Trigonal Al7P4Sb3 from first principles

This crystal was built from Ga7P4Sb3 (R3m; itself made from GaP by substitution) by replacing Ga by Al.

How was it computed?
We optimised the atoms and lattice with plane-wave r2SCAN in VASP, keeping the symmetry. For comparison we relaxed it with PBEsol (VASP) and the machine-learned potential MACE-MPA-0.

Computing times, on virtual CPUs of a shared Intel Xeon server
Method | k-points | One run
r2SCAN (VASP) | 7×7×7 | 5.6 min on 2 CPUs
PBEsol (VASP) | 7×7×7 | 5.3 min on 1 CPU
TPSS (VASP) | 7×7×7 | 30 min on 1 CPU
MACE-MPA-0 | n/a | under 1 s on 1 CPU
One run is the wall time to compute the 14-atom cell from scratch, at fixed geometry with those k-points, plus any analysis of its bands, orbitals and charges, which differs between methods.

Spin-orbit coupling is left out of the properties listed below, though the crystal holds Sb. The formation energy's elemental references include orthorhombic P.

Where are the atoms?
The crystal is trigonal (R3m). Its primitive cell in POSCAR format:
Al7P4Sb3
1.0
0.3539 -3.5134 -2.0388
0 0 -4.0775
23.2043 3.5206 2.0388
P Al Sb
4 7 3
Direct
0.2455 0.2455 0.7364
0.535 0.535 0.6051
0.8245 0.8245 0.4736
0.3946 0.3946 0.1839
0.9986 0.9986 0.9957
0.2792 0.2792 0.8375
0.5688 0.5688 0.7064
0.8583 0.8583 0.5749
0.1479 0.1479 0.4436
0.4283 0.4283 0.285
0.7181 0.7181 0.1542
0.9609 0.9609 0.8827
0.1101 0.1101 0.3303
0.6802 0.6802 0.0407

What does the calculation predict?
Property | r2SCAN | PBEsol | MACE-MPA-0
Band gap (eV) | 0.47 | 0.09 | n/a
Formation energy (eV/atom) | −0.445 | −0.294 | −0.357
Volume per atom (Å³) | 24.11 | 24.00 | 24.13
Bulk modulus (GPa) | n/a | n/a | 73
Harmonic-mean electron mass (m_e) | 0.370 | n/a | n/a

In r2SCAN the gap is indirect; the valence edge is mainly Sb p; the conduction edge is mainly Al p and P s.

What is known of its stability?
At 0 K, MACE-MPA-0 finds no imaginary vibration in a supercell of 56 atoms.